Relaxed structures: InGa3Se4

One point defect at a time was put into a sheet of InGa3Se4: Ga vacancy (site 1 of 3); Se vacancy (site 2 of 4); In vacancy. The perfect cell has 32 atoms. Its lattice was held, and the atoms relaxed.

A sheet of InGa3Se4, relaxed in r2SCAN:
32
Lattice="-6.6487 7.6628 0 -6.6487 -7.6628 0 0 0 18.0965" pbc="T T F"
Se -7.75 -5.747 6.531
Se -7.75 -1.916 6.531
Se -7.75 1.916 6.531
Se -7.75 5.747 6.531
Se -4.496 -3.831 6.647
Se -11.145 0 6.647
Se -4.496 0 6.647
Se -4.496 3.831 6.647
Ga -8.873 -3.831 7.629
Ga -8.873 0 7.629
Ga -2.224 0 7.629
Ga -8.873 3.831 7.629
Ga -5.595 -5.747 7.804
Ga -5.595 -1.916 7.804
Ga -5.595 1.916 7.804
Ga -5.595 5.747 7.804
In -8.848 -3.831 10.219
In -8.848 0 10.219
In -2.199 0 10.219
In -8.848 3.831 10.219
Ga -5.609 -5.747 10.274
Ga -5.609 -1.916 10.274
Ga -5.609 1.916 10.274
Ga -5.609 5.747 10.274
Se -4.544 -3.831 11.406
Se -11.193 0 11.406
Se -4.544 0 11.406
Se -4.544 3.831 11.406
Se -7.684 -5.747 11.565
Se -7.684 -1.916 11.565
Se -7.684 1.916 11.565
Se -7.684 5.747 11.565

A neutral Ga vacancy (site 1 of 3) in a sheet of InGa3Se4, 32-atom cell, spin-polarized, relaxed in r2SCAN:
31
Lattice="-6.6487 7.6628 0 -6.6487 -7.6628 0 0 0 18.0965" pbc="T T F"
Se -7.737 -5.759 6.577
Se -7.737 5.759 6.577
Se -4.481 -3.846 6.692
Se -4.468 0 6.661
Se -4.481 3.846 6.692
Se -7.832 -1.777 6.996
Se -7.832 1.777 6.996
Se -10.977 0 7.06
Ga -8.866 -3.866 7.679
Ga -2.223 0 7.677
Ga -8.866 3.866 7.679
Ga -5.534 -1.925 7.834
Ga -5.534 1.925 7.834
Ga -5.609 -5.738 7.867
Ga -5.609 5.738 7.867
In -8.911 0 9.03
Ga -5.608 -5.736 10.325
In -8.885 -3.903 10.289
Ga -5.576 -1.895 10.282
In -2.202 0 10.288
Ga -5.576 1.895 10.282
In -8.885 3.903 10.289
Ga -5.608 5.736 10.325
Se -7.852 -1.662 11.055
Se -10.945 0 11.056
Se -7.852 1.662 11.055
Se -4.584 -3.802 11.471
Se -4.546 0 11.478
Se -4.584 3.802 11.471
Se -7.657 -5.763 11.652
Se -7.657 5.763 11.652

A neutral Ga vacancy (site 1 of 3) in a sheet of InGa3Se4, 32-atom cell, spin-polarized, relaxed in PBEsol:
31
Lattice="-6.5924 7.6037 0 -6.5924 -7.6037 0 0 0 18.0965" pbc="T T F"
Se -7.669 -5.715 6.564
Se -4.431 0 6.643
Se -7.669 5.715 6.564
Se -4.447 -3.816 6.685
Se -4.447 3.816 6.685
Se -7.777 -1.74 6.991
Se -10.866 0 7.049
Se -7.777 1.74 6.991
Ga -8.789 -3.836 7.688
Ga -2.205 0 7.683
Ga -8.789 3.836 7.688
Ga -5.488 -1.905 7.841
Ga -5.488 1.905 7.841
Ga -5.563 -5.696 7.873
Ga -5.563 5.696 7.873
In -8.836 0 9.014
Ga -5.559 -5.696 10.322
In -8.804 -3.876 10.287
Ga -5.529 -1.876 10.28
In -2.186 0 10.279
Ga -5.529 1.876 10.28
In -8.804 3.876 10.287
Ga -5.559 5.696 10.322
Se -7.802 -1.626 11.054
Se -10.823 0 11.058
Se -7.802 1.626 11.054
Se -4.546 -3.772 11.481
Se -4.505 0 11.498
Se -4.546 3.772 11.481
Se -7.592 -5.724 11.666
Se -7.592 5.724 11.666

A neutral Se vacancy (site 2 of 4) in a sheet of InGa3Se4, 32-atom cell, relaxed in r2SCAN:
31
Lattice="-6.6487 7.6628 0 -6.6487 -7.6628 0 0 0 18.0965" pbc="T T F"
Se -7.751 -5.747 6.502
Se -7.76 -1.828 6.571
Se -7.76 5.659 6.571
Se -4.388 -3.87 6.674
Se -11.037 0.038 6.674
Se -4.587 0.05 6.669
Se -4.587 3.781 6.669
Ga -8.906 -3.819 7.588
Ga -2.257 -0.012 7.588
Ga -8.706 0.29 7.645
Ga -8.706 3.542 7.645
Ga -5.578 -5.747 7.771
Ga -5.572 -1.938 7.777
Ga -5.572 5.77 7.777
Ga -5.817 1.916 7.859
Ga -5.622 -5.747 10.239
In -8.864 -3.836 10.177
Ga -5.601 -1.94 10.24
In -2.215 0.005 10.177
Ga -5.601 5.772 10.24
In -8.818 0.077 10.263
In -8.818 3.755 10.263
Ga -5.702 1.916 10.368
Se -4.546 -3.845 11.39
Se -11.194 0.014 11.39
Se -4.556 -0.012 11.377
Se -4.556 3.843 11.377
Se -7.699 -5.747 11.532
Se -7.687 -1.923 11.516
Se -7.687 5.754 11.516
Se -7.694 1.916 11.766

A neutral Se vacancy (site 2 of 4) in a sheet of InGa3Se4, 32-atom cell, relaxed in PBEsol:
31
Lattice="-6.5924 7.6037 0 -6.5924 -7.6037 0 0 0 18.0965" pbc="T T F"
Se -7.679 -5.703 6.482
Se -7.695 -1.823 6.562
Se -7.695 5.625 6.562
Se -4.319 -3.845 6.667
Se -10.911 0.043 6.667
Se -4.579 0.068 6.665
Se -4.579 3.734 6.665
Ga -8.851 -3.803 7.589
Ga -2.258 0.001 7.589
Ga -8.594 0.282 7.664
Ga -8.594 3.519 7.664
Ga -5.525 -5.703 7.772
Ga -5.515 -1.929 7.776
Ga -5.515 5.731 7.776
Ga -5.901 1.901 7.85
Ga -5.573 -5.703 10.228
In -8.79 -3.813 10.165
Ga -5.546 -1.928 10.225
In -2.198 0.011 10.165
Ga -5.546 5.73 10.225
In -8.722 0.096 10.278
Ga -5.673 1.901 10.348
In -8.722 3.705 10.278
Se -4.499 -3.818 11.396
Se -11.092 0.016 11.396
Se -4.521 -0.008 11.379
Se -4.521 3.81 11.379
Se -7.63 -5.703 11.543
Se -7.618 -1.915 11.518
Se -7.618 5.717 11.518
Se -7.62 1.901 11.821

A neutral In vacancy in a sheet of InGa3Se4, 32-atom cell, spin-polarized, relaxed in r2SCAN:
31
Lattice="-6.6487 7.6628 0 -6.6487 -7.6628 0 0 0 18.0965" pbc="T T F"
Se -7.909 -5.704 6.449
Se -7.909 5.704 6.449
Se -11.316 0 6.525
Se -4.595 -3.73 6.643
Se -4.595 3.73 6.643
Se -4.615 0 6.68
Se -7.989 -1.788 6.974
Se -7.989 1.788 6.974
Ga -5.743 -5.691 7.633
Ga -2.305 0 7.584
Ga -5.743 5.691 7.633
Ga -9.014 -3.914 7.762
Ga -9.014 3.914 7.762
Ga -5.642 -1.872 7.955
Ga -9.371 0 7.998
Ga -5.642 1.872 7.955
Ga -5.44 -5.719 10.059
Ga -5.44 5.719 10.059
In -2.109 0 10.177
In -8.698 -3.819 10.344
Se -10.441 0 10.306
In -8.698 3.819 10.344
Ga -5.545 -1.89 10.411
Ga -5.545 1.89 10.411
Se -4.46 -3.894 11.405
Se -4.46 3.894 11.405
Se -7.414 -5.84 11.507
Se -7.654 -1.765 11.499
Se -4.376 0 11.502
Se -7.654 1.765 11.499
Se -7.414 5.84 11.507

A neutral In vacancy in a sheet of InGa3Se4, 32-atom cell, spin-polarized, relaxed in PBEsol:
31
Lattice="-6.5924 7.6037 0 -6.5924 -7.6037 0 0 0 18.0965" pbc="T T F"
Se -7.834 -5.663 6.446
Se -7.834 5.663 6.446
Se -11.196 0 6.532
Se -4.551 -3.705 6.626
Se -4.551 3.705 6.626
Se -4.578 0 6.656
Se -7.911 -1.778 6.962
Se -7.911 1.778 6.962
Ga -5.682 -5.653 7.644
Ga -2.289 0 7.588
Ga -5.682 5.653 7.644
Ga -8.937 -3.891 7.773
Ga -8.937 3.891 7.773
Ga -5.586 -1.862 7.954
Ga -9.261 0 8.025
Ga -5.586 1.862 7.954
Ga -5.384 -5.68 10.068
Ga -5.384 5.68 10.068
In -2.105 0 10.17
In -8.64 -3.8 10.342
Se -10.293 0 10.329
In -8.64 3.8 10.342
Ga -5.512 -1.865 10.397
Ga -5.512 1.865 10.397
Se -4.442 -3.856 11.431
Se -4.442 3.856 11.431
Se -7.351 -5.801 11.519
Se -7.639 -1.702 11.454
Se -4.349 0 11.522
Se -7.639 1.702 11.454
Se -7.351 5.801 11.519
